Crystal record: Y2CrPt3Si4 (P-4m2)

This crystal was built from Y2FePt3Si4 (P-4m2) by replacing Fe by Cr.

How was it computed?
Our DFT code relaxed the cell in r2SCAN, with our DFT code's soft PAW datasets, plane waves to 500 eV, Gaussian smearing of 0.1 eV. A copy was also relaxed with PBEsol (our DFT code) and the machine-learned potential SevenNet-l3i5.

Computing times, on virtual CPUs of a shared AMD EPYC server
Method | k-points | One run
r2SCAN (our DFT code) | 9×9×4 | 2.8 min on 1 CPU
PBEsol (our DFT code) | 9×9×4 | 1.9 min on 1 CPU
v2-sregTM (VASP) | 9×9×4 | not given
r2SCAN+rVV10 (our DFT code) | 9×9×4 | 1.8 min on 1 CPU
SevenNet-l3i5 | n/a | under 1 s on 1 CPU
PBEsol+DMFT (w2dynamics) | 8×8×4 | not given
One run is the wall time to compute the 10-atom cell from scratch, at fixed geometry with those k-points, plus any analysis of its bands, orbitals and charges, which differs between methods. DMFT's k-points and times are for primitive cells, which can have fewer atoms, and one run covers its bands and all the iterations of its loop.

r2SCAN tends to overstate a metal's moments. The density of states is a broadened average over interpolated bands, and can be 20% or more from the value at the Fermi level itself. Bulk Y2CrPt3Si4 was computed with parallel spins. At its relaxed geometry under PBEsol, the lower of two antiparallel starts ends within 15 meV per magnetic atom, so the true order is left open. That test may not hold for r2SCAN, which finds much larger moments.

Where are the atoms?
Tetragonal, P-4m2 (No. 115), with a = 4.079 Å, c = 10.252 Å
Si 1c (1/2, 1/2, 1/2), 1d (0, 0, 1/2), 2g (1/2, 0, 0.1382)
Cr 1a (0, 0, 0)
Y 2g (0, 1/2, 0.2504)
Pt 1b (1/2, 1/2, 0), 2g (1/2, 0, 0.3740)

What is known of its stability?
At 0 K, PBEsol finds no imaginary vibration at the zone centre.

What does the calculation predict?
Formation energy (eV/atom): r2SCAN gives −1.052, PBEsol gives −1.007, SevenNet-l3i5 gives −0.962
Spin moment per atom (μB): r2SCAN gives 0.27, PBEsol gives 0.21
Volume per atom (Å³): r2SCAN gives 17.06, PBEsol gives 16.67, SevenNet-l3i5 gives 17.20
Bulk modulus (GPa): r2SCAN gives 152, PBEsol gives 161, SevenNet-l3i5 gives 144
Density of states at E_F (states/eV per atom): r2SCAN gives 0.35, PBEsol gives 0.38
Shear modulus (GPa): r2SCAN gives 64, PBEsol gives 63, SevenNet-l3i5 gives 37

It has no band gap in r2SCAN. Dynamical mean-field theory (PBEsol+DMFT in w2dynamics; U = 4.5 eV and J = 0.7 eV on Cr d) describes the paramagnet at 600 K. Such results depend on U and J. The paramagnet is a bad metal, in which d electrons of Cr scatter too strongly to form quasiparticles, so it has no mass enhancement. It has unscreened d moments of up to 2.8 μB.